Computed properties of VSn3S3Se5 (Pm)

The starting structure is that of SnSe2 (P-3m1), with 1/4 of the Sn replaced by V and 3/8 of the Se replaced by S in one ordered arrangement.

We optimised the atoms and lattice with plane-wave rVV10 in our DFT code, keeping the symmetry. We then ran the hybrid HSE06+D3(BJ) (our DFT code) and r2SCAN+D3(BJ) (VASP) on the result.

Computing times, on virtual CPUs of a shared Intel Xeon server
Method | k-points | One run
rVV10 (our DFT code) | 5×8×3 | 2.1 min on 4 CPUs
r2SCAN+D3(BJ) (VASP) | 5×8×3 | not given
HSEsol (our DFT code) | 3×5×1 | 3.3 min on 2 CPUs
HSE06+D3(BJ) (our DFT code) | 5×8×3 | 6.4 min on 12 CPUs
One run is the wall time to compute the 12-atom cell from scratch, at fixed geometry with those k-points, plus any analysis of its bands, orbitals and charges, which differs between methods.

The formation energy's elemental references include the S8 molecule. HSE06+D3(BJ) tends to make a metal's bands too wide and its moments too large, so a GGA is often nearer to measurement. The density of states is a broadened average over interpolated bands, and can be 20% or more from the value at the Fermi level itself. Bulk VSn3S3Se5 was computed with parallel spins. At its relaxed geometry under rVV10, the lower of two antiparallel starts ends within 15 meV per magnetic atom, so the true order is left open. The geometry comes from the rVV10 functional, which tends to make lattice constants too large, by up to about 3%. A review of the runs doubts the band gap, density of states and formation energy from HSE06+D3(BJ) (our DFT code), as the run may have ended in a false, metastable or unconverged electronic or spin state.

The crystal is monoclinic, Pm (No. 6), with a = 5.980 Å, b = 3.787 Å, c = 13.246 Å, β = 92.4°. Its sites are S 1b (0.233, 1/2, 0.9045), 1a (0.254, 0, 0.6801), 1b (0.787, 1/2, 0.6044); V 1b (0.071, 1/2, 0.7500); Se 1a (0.776, 0, 0.8059), 1b (0.269, 1/2, 0.4239), 1a (0.716, 0, 0.3368), 1a (0.249, 0, 0.1632), 1b (0.701, 1/2, 0.0771); Sn 1a (0.963, 0, 0.9923), 1a (0.997, 0, 0.5097), 1b (0.985, 1/2, 0.2521).

Method | Formation energy (eV/atom) | Spin moment per atom (μB) | Volume per atom (Å³) | Density of states within 0.4 eV of E_F (states/eV per atom)
rVV10 | −0.431 | 0.06 | 24.97 | 0.36
HSE06+D3(BJ) | n/a | 0.08 | n/a | 0.14
r2SCAN+D3(BJ) | n/a | 0.08 | n/a | 0.25

It has no band gap in rVV10. It has none in HSE06+D3(BJ) either.